Relaxed structures: AuAg

Biaxial strain was applied to AuAg in the (100) plane. Positive strain is tensile. Indices refer to the conventional cell of the ordered crystal (P4/mmm). On the cubic axes of the simpler crystal in which Ag and Au aren't told apart, (100) is of the type {110}. The atoms and the rest of the lattice relaxed, so that the only stress is the imposed one.

AuAg (P4/mmm), -0.5% biaxial strain in the (100) plane, relaxed in PBE (VASP):
{"group": "Pmmm", "cell": {"a": 2.896, "b": 2.923, "c": 4.19}, "sites": [["Ag", "1h", 0.5, 0.5, 0.5], ["Au", "1a", 0, 0, 0]]}

AuAg (P4/mmm), +0.5% biaxial strain in the (100) plane, relaxed in PBE (VASP):
{"group": "Pmmm", "cell": {"a": 2.897, "b": 2.925, "c": 4.232}, "sites": [["Ag", "1h", 0.5, 0.5, 0.5], ["Au", "1a", 0, 0, 0]]}

AuAg (P4/mmm), +1% biaxial strain in the (100) plane, relaxed in PBE (VASP):
{"group": "Pmmm", "cell": {"a": 2.886, "b": 2.939, "c": 4.253}, "sites": [["Ag", "1h", 0.5, 0.5, 0.5], ["Au", "1a", 0, 0, 0]]}

AuAg (P4/mmm), +1% biaxial strain in the (100) plane, other dimensions held, relaxed in PBE (VASP):
{"group": "Pmmm", "cell": {"a": 2.91, "b": 2.939, "c": 4.253}, "sites": [["Ag", "1h", 0.5, 0.5, 0.5], ["Au", "1a", 0, 0, 0]]}
